Relaxed structures: LaScO3

Biaxial strain was applied to LaScO3 in the (001) plane. Positive strain is tensile. The atoms and the rest of the lattice relaxed, so that the only stress is the imposed one.

LaScO3 (Pnma), relaxed in SCAN+rVV10 (VASP):
{"group": "Pnma", "cell": {"a": 5.777, "b": 8.087, "c": 5.662}, "sites": [["La", "4c", 0.0428, 0.25, 0.4896], ["O", "4c", 0.0323, 0.75, 0.0987], ["O", "8d", 0.2026, 0.5525, 0.7024], ["Sc", "4a", 0, 0, 0]]}

LaScO3 (Pnma), -0.8% biaxial strain in the (001) plane, relaxed in r2SCAN (our DFT code):
{"group": "Pnma", "cell": {"a": 5.749, "b": 8.032, "c": 5.715}, "sites": [["La", "4c", 0.0413, 0.25, 0.4906], ["O", "4c", 0.031, 0.75, 0.0984], ["O", "8d", 0.2048, 0.5518, 0.7057], ["Sc", "4a", 0, 0, 0]]}

LaScO3 (Pnma), -0.8% biaxial strain in the (001) plane, relaxed in PBEsol (our DFT code):
{"group": "Pnma", "cell": {"a": 5.718, "b": 7.975, "c": 5.677}, "sites": [["La", "4c", 0.0432, 0.25, 0.4897], ["O", "4c", 0.0326, 0.75, 0.1007], ["O", "8d", 0.2048, 0.5532, 0.7059], ["Sc", "4a", 0, 0, 0]]}

LaScO3 (Pnma), -0.8% biaxial strain in the (001) plane, relaxed in r2SCAN+SOC (our DFT code):
{"group": "Pnma", "cell": {"a": 5.749, "b": 8.032, "c": 5.715}, "sites": [["La", "4c", 0.0413, 0.25, 0.4906], ["O", "4c", 0.031, 0.75, 0.0985], ["O", "8d", 0.2048, 0.5519, 0.7057], ["Sc", "4a", 0, 0, 0]]}

LaScO3 (Pnma), -0.8% biaxial strain in the (001) plane, relaxed in SCAN+rVV10 (VASP):
{"group": "Pnma", "cell": {"a": 5.731, "b": 8.023, "c": 5.701}, "sites": [["La", "4c", 0.0405, 0.25, 0.4913], ["O", "4c", 0.0312, 0.75, 0.0992], ["O", "8d", 0.2031, 0.5522, 0.7039], ["Sc", "4a", 0, 0, 0]]}

LaScO3 (Pnma), -0.8% biaxial strain in the (001) plane, relaxed in HSE06 (our DFT code):
{"group": "Pnma", "cell": {"a": 5.744, "b": 8.021, "c": 5.696}, "sites": [["La", "4c", 0.0428, 0.25, 0.4897], ["O", "4c", 0.0331, 0.75, 0.1], ["O", "8d", 0.2048, 0.5529, 0.7057], ["Sc", "4a", 0, 0, 0]]}

LaScO3 (Pnma), +0.8% biaxial strain in the (001) plane, relaxed in r2SCAN (our DFT code):
{"group": "Pnma", "cell": {"a": 5.842, "b": 8.162, "c": 5.641}, "sites": [["La", "4c", 0.0464, 0.25, 0.4875], ["O", "4c", 0.0332, 0.75, 0.0977], ["O", "8d", 0.2037, 0.5525, 0.703], ["Sc", "4a", 0, 0, 0]]}

LaScO3 (Pnma), +0.8% biaxial strain in the (001) plane, relaxed in PBEsol (our DFT code):
{"group": "Pnma", "cell": {"a": 5.81, "b": 8.103, "c": 5.601}, "sites": [["La", "4c", 0.0484, 0.25, 0.4866], ["O", "4c", 0.0346, 0.75, 0.0996], ["O", "8d", 0.2035, 0.5538, 0.7028], ["Sc", "4a", 0, 0, 0]]}

LaScO3 (Pnma), +0.8% biaxial strain in the (001) plane, relaxed in r2SCAN+SOC (our DFT code):
{"group": "Pnma", "cell": {"a": 5.842, "b": 8.162, "c": 5.641}, "sites": [["La", "4c", 0.0464, 0.25, 0.4875], ["O", "4c", 0.0332, 0.75, 0.0977], ["O", "8d", 0.2037, 0.5525, 0.703], ["Sc", "4a", 0, 0, 0]]}

LaScO3 (Pnma), +0.8% biaxial strain in the (001) plane, relaxed in SCAN+rVV10 (VASP):
{"group": "Pnma", "cell": {"a": 5.824, "b": 8.152, "c": 5.624}, "sites": [["La", "4c", 0.045, 0.25, 0.4878], ["O", "4c", 0.0333, 0.75, 0.0984], ["O", "8d", 0.2025, 0.553, 0.7014], ["Sc", "4a", 0, 0, 0]]}

LaScO3 (Pnma), +0.8% biaxial strain in the (001) plane, relaxed in HSE06 (our DFT code):
{"group": "Pnma", "cell": {"a": 5.837, "b": 8.15, "c": 5.624}, "sites": [["La", "4c", 0.0477, 0.25, 0.4865], ["O", "4c", 0.0351, 0.75, 0.0996], ["O", "8d", 0.2039, 0.5537, 0.7034], ["Sc", "4a", 0, 0, 0]]}

LaScO3 (Pnma), +1.6% biaxial strain in the (001) plane, relaxed in r2SCAN (our DFT code):
{"group": "Pnma", "cell": {"a": 5.888, "b": 8.226, "c": 5.604}, "sites": [["La", "4c", 0.049, 0.25, 0.4858], ["O", "4c", 0.0341, 0.75, 0.0975], ["O", "8d", 0.2034, 0.553, 0.7019], ["Sc", "4a", 0, 0, 0]]}

LaScO3 (Pnma), +1.6% biaxial strain in the (001) plane, relaxed in PBEsol (our DFT code):
{"group": "Pnma", "cell": {"a": 5.856, "b": 8.168, "c": 5.563}, "sites": [["La", "4c", 0.0508, 0.25, 0.4848], ["O", "4c", 0.0355, 0.75, 0.0993], ["O", "8d", 0.2031, 0.5543, 0.7017], ["Sc", "4a", 0, 0, 0]]}

LaScO3 (Pnma), +1.6% biaxial strain in the (001) plane, relaxed in LDA (VASP):
{"group": "Pnma", "cell": {"a": 5.813, "b": 8.101, "c": 5.523}, "sites": [["La", "4c", 0.0514, 0.25, 0.4851], ["O", "4c", 0.0347, 0.75, 0.0981], ["O", "8d", 0.2028, 0.5537, 0.7009], ["Sc", "4a", 0, 0, 0]]}

LaScO3 (Pnma), +1.6% biaxial strain in the (001) plane, relaxed in r2SCAN+SOC (our DFT code):
{"group": "Pnma", "cell": {"a": 5.888, "b": 8.226, "c": 5.604}, "sites": [["La", "4c", 0.049, 0.25, 0.4857], ["O", "4c", 0.0342, 0.75, 0.0976], ["O", "8d", 0.2033, 0.5531, 0.7019], ["Sc", "4a", 0, 0, 0]]}

LaScO3 (Pnma), +1.6% biaxial strain in the (001) plane, relaxed in SCAN+rVV10 (VASP):
{"group": "Pnma", "cell": {"a": 5.87, "b": 8.217, "c": 5.589}, "sites": [["La", "4c", 0.0471, 0.25, 0.4861], ["O", "4c", 0.0346, 0.75, 0.0984], ["O", "8d", 0.2024, 0.5535, 0.7005], ["Sc", "4a", 0, 0, 0]]}

LaScO3 (Pnma), +1.6% biaxial strain in the (001) plane, relaxed in HSE06 (our DFT code):
{"group": "Pnma", "cell": {"a": 5.883, "b": 8.215, "c": 5.588}, "sites": [["La", "4c", 0.0501, 0.25, 0.4847], ["O", "4c", 0.036, 0.75, 0.0997], ["O", "8d", 0.2037, 0.5543, 0.7025], ["Sc", "4a", 0, 0, 0]]}

LaScO3 (Pnma), +1.6% biaxial strain in the (001) plane, other dimensions held, relaxed in r2SCAN (our DFT code):
{"group": "Pnma", "cell": {"a": 5.888, "b": 8.226, "c": 5.678}, "sites": [["La", "4c", 0.047, 0.25, 0.4868], ["O", "4c", 0.0348, 0.75, 0.0992], ["O", "8d", 0.2041, 0.5535, 0.7038], ["Sc", "4a", 0, 0, 0]]}

LaScO3 (Pnma), +1.6% biaxial strain in the (001) plane, other dimensions held, relaxed in PBEsol (our DFT code):
{"group": "Pnma", "cell": {"a": 5.856, "b": 8.168, "c": 5.639}, "sites": [["La", "4c", 0.0489, 0.25, 0.4858], ["O", "4c", 0.0363, 0.75, 0.1012], ["O", "8d", 0.204, 0.5549, 0.7038], ["Sc", "4a", 0, 0, 0]]}

LaScO3 (Pnma), +1.6% biaxial strain in the (001) plane, other dimensions held, relaxed in r2SCAN+SOC (our DFT code):
{"group": "Pnma", "cell": {"a": 5.888, "b": 8.226, "c": 5.678}, "sites": [["La", "4c", 0.047, 0.25, 0.4868], ["O", "4c", 0.0349, 0.75, 0.0992], ["O", "8d", 0.204, 0.5535, 0.7038], ["Sc", "4a", 0, 0, 0]]}

LaScO3 (Pnma), +1.6% biaxial strain in the (001) plane, other dimensions held, relaxed in SCAN+rVV10 (VASP):
{"group": "Pnma", "cell": {"a": 5.87, "b": 8.217, "c": 5.662}, "sites": [["La", "4c", 0.0456, 0.25, 0.4872], ["O", "4c", 0.0353, 0.75, 0.0999], ["O", "8d", 0.2024, 0.5538, 0.7018], ["Sc", "4a", 0, 0, 0]]}

LaScO3 (Pnma), +1.6% biaxial strain in the (001) plane, other dimensions held, relaxed in HSE06 (our DFT code):
{"group": "Pnma", "cell": {"a": 5.883, "b": 8.215, "c": 5.66}, "sites": [["La", "4c", 0.0482, 0.25, 0.4857], ["O", "4c", 0.0367, 0.75, 0.1012], ["O", "8d", 0.2044, 0.5548, 0.7042], ["Sc", "4a", 0, 0, 0]]}
